Trigonal MgCdSc4O2 from first principles

This crystal was derived from MgSc2O (R-3m) by making a 1 + 1 superlattice of Mg and Cd (0001) planes (on the ordered crystal's own axes).

We optimised the atoms and lattice with plane-wave r2SCAN in our DFT code, keeping the symmetry. For comparison we relaxed it with the hybrid HSE06 (our DFT code) and PBEsol (our DFT code).

Computing times, on virtual CPUs of a shared AMD EPYC server
Method | k-points | One run
r2SCAN (our DFT code) | 14×14×14 | 95 s on 4 CPUs
r2SCAN (VASP) | 14×14×14 | not given
PBEsol (our DFT code) | 14×14×14 | 2.4 min on 1 CPU
MS-PBEl (VASP) | 14×14×14 | not given
r2SCAN (our DFT code, second run) | 14×14×14 | 82 s on 2 CPUs
HISS (our DFT code) | 13×13×13 | 70 s on 16 CPUs
HSE06 (our DFT code) | 13×13×13 | 70 s on 16 CPUs
One run is the wall time to compute the 8-atom cell from scratch, at fixed geometry with those k-points, plus any analysis of its bands, orbitals and charges, which differs between methods.

HSE06 tends to make a metal's bands too wide and its moments too large, so a GGA is often nearer to measurement. The density of states is a broadened average over interpolated bands, and can be 20% or more from the value at the Fermi level itself.

Property | Method and value
Formation energy (eV/atom) | r2SCAN gives −1.649, HSE06 gives −1.562, PBEsol gives −1.604
Volume per atom (Å³) | r2SCAN gives 16.92, HSE06 gives 16.91, PBEsol gives 16.50
Bulk modulus (GPa) | PBEsol gives 90
Density of states within 0.4 eV of E_F (states/eV per atom) | r2SCAN gives 0.58, HSE06 gives 0.45, PBEsol gives 0.61

It has no band gap in r2SCAN, and the states at the Fermi level are mainly Sc d. It has none in HISS or HSE06 either. The machine-learned potential SevenNet-l3i5 disagrees on the bulk modulus, giving 122 GPa.

At 0 K, PBEsol finds no imaginary vibration at the zone centre.

The crystal is trigonal (R-3m). Its primitive cell in JSON:
{"lattice_angstrom": [[3.2325, 0.0, 0.0], [-1.6163, 2.7995, 0.0], [1.6163, -0.9332, 14.9549]], "species": ["O", "O", "Cd", "Mg", "Sc", "Sc", "Sc", "Sc"], "fractional": [[0.2521, 0.7479, 0.2436], [0.7479, 0.2521, 0.7564], [0.0, 0.0, 0.0], [0.5, 0.5, 0.5], [0.8913, 0.1087, 0.3261], [0.388, 0.612, 0.8359], [0.612, 0.388, 0.1641], [0.1087, 0.8913, 0.6739]]}